Relaxed structures: Pb2Cr3As2O2

Biaxial strain was applied to Pb2Cr3As2O2 in the (001) plane. Positive strain is tensile. The atoms and the rest of the lattice relaxed, so that the only stress is the imposed one.

Pb2Cr3As2O2 (I-4m2), spin-polarized, relaxed in PBEsol:
{"group": "I-4m2", "cell": {"a": 3.915, "c": 19.324}, "sites": [["As", "4e", 0, 0, 0.1724], ["Cr", "2a", 0, 0, 0], ["Cr", "2c", 0, 0.5, 0.25], ["Cr", "2d", 0, 0.5, 0.75], ["O", "4f", 0, 0.5, 0.503], ["Pb", "4e", 0, 0, 0.4049]]}

Pb2Cr3As2O2 (I-4m2), -1% biaxial strain in the (001) plane, spin-polarized, relaxed in PBEsol:
{"group": "I-4m2", "cell": {"a": 3.876, "c": 19.73}, "sites": [["As", "4e", 0, 0, 0.173], ["Cr", "2a", 0, 0, 0], ["Cr", "2c", 0, 0.5, 0.25], ["Cr", "2d", 0, 0.5, 0.75], ["O", "4f", 0, 0.5, 0.5069], ["Pb", "4e", 0, 0, 0.4045]]}

Pb2Cr3As2O2 (I-4m2), -2% biaxial strain in the (001) plane, spin-polarized, relaxed in PBEsol:
{"group": "I-4m2", "cell": {"a": 3.837, "c": 20.295}, "sites": [["As", "4e", 0, 0, 0.1743], ["Cr", "2a", 0, 0, 0], ["Cr", "2c", 0, 0.5, 0.25], ["Cr", "2d", 0, 0.5, 0.75], ["O", "4f", 0, 0.5, 0.5124], ["Pb", "4e", 0, 0, 0.404]]}

Pb2Cr3As2O2 (I-4m2), -3% biaxial strain in the (001) plane, spin-polarized, relaxed in PBEsol:
{"group": "I-4m2", "cell": {"a": 3.797, "c": 20.933}, "sites": [["As", "4e", 0, 0, 0.3241], ["Cr", "2b", 0, 0, 0.5], ["Cr", "2c", 0, 0.5, 0.25], ["Cr", "2d", 0, 0.5, 0.75], ["O", "4f", 0, 0.5, 0.016], ["Pb", "4e", 0, 0, 0.0962]]}

Pb2Cr3As2O2 (I-4m2), -3% biaxial strain in the (001) plane, other dimensions held, spin-polarized, relaxed in PBEsol:
{"group": "I-4m2", "cell": {"a": 3.797, "c": 19.324}, "sites": [["As", "4e", 0, 0, 0.1712], ["Cr", "2a", 0, 0, 0], ["Cr", "2c", 0, 0.5, 0.25], ["Cr", "2d", 0, 0.5, 0.75], ["O", "4f", 0, 0.5, 0.5057], ["Pb", "4e", 0, 0, 0.4027]]}
